Crystal record: PdSnSe4 (C2/m)

The starting structure is a calculated one from the Open Quantum Materials Database.

How was it computed?
Our DFT code relaxed the cell in r2SCAN+rVV10, with our DFT code's soft PAW datasets, plane waves to 500 eV, Gaussian smearing of 0.1 eV. That geometry also served for the hybrid HSE06 (our DFT code). A copy was also relaxed with rVV10 (our DFT code) and SCAN+rVV10 (VASP).

Computing times, on virtual CPUs of a shared AMD EPYC server
Method | k-points | One run
r2SCAN+rVV10 (our DFT code) | 7×7×4 | 57 s on 1 CPU
rVV10 (our DFT code) | 7×7×4 | 42 s on 1 CPU
r2SCAN (our DFT code) | 7×7×4 | 31 s on 1 CPU
SCAN+rVV10 (VASP) | 7×7×4 | not given
PBE0 (VASP) | 4×4×2 | not given
HSE06 (our DFT code) | 7×7×4 | 87 s on 4 CPUs
One run is the wall time to compute the 6-atom cell from scratch, at fixed geometry with those k-points, plus any analysis of its bands, orbitals and charges, which differs between methods.

SCAN+rVV10 is the meta-GGA SCAN with nonlocal correlation for dispersion forces. SCAN+rVV10 typically makes a semiconductor's gap 0.8 eV too narrow.

Where are the atoms?
The crystal is monoclinic (C2/m). Its primitive cell in fractional coordinates:
a, b, c = 3.783, 6.113, 6.48 Å; α, β, γ = 100.18°, 90°, 108.03°
Se 0.8683 0.7365 0.6426
Se 0.1317 0.2635 0.3574
Se 0.6217 0.2435 0.8942
Se 0.3783 0.7565 0.1058
Pd 0 0 0
Sn 0.5 0 0.5

Sn has 6 Se at 2.68 to 2.70 Å; Pd has 6 Se at 2.53 Å.

What does the calculation predict?
Band gap (eV): r2SCAN+rVV10 gives 0.12, HSE06 gives 0.37, rVV10 gives 0.00, SCAN+rVV10 gives 0.17
Formation energy (eV/atom): r2SCAN+rVV10 gives −0.389, rVV10 gives −0.287, SCAN+rVV10 gives −0.346
Volume per atom (Å³): r2SCAN+rVV10 gives 23.33, rVV10 gives 24.32, SCAN+rVV10 gives 23.44
Bulk modulus (GPa): r2SCAN+rVV10 gives 44, rVV10 gives 46
Harmonic-mean electron mass (m_e): HSE06 gives 0.422
Harmonic-mean hole mass (m_e): HSE06 gives 0.25
Shear modulus (GPa): r2SCAN+rVV10 gives 24, rVV10 gives 18

PBE0 typically makes a semiconductor's gap 0.5 eV too wide. The hybrid PBE0 in the program VASP disagrees on the band gap, giving 0.89 eV.

What is known of its stability?
At 0 K, rVV10 finds no imaginary vibration at the zone centre.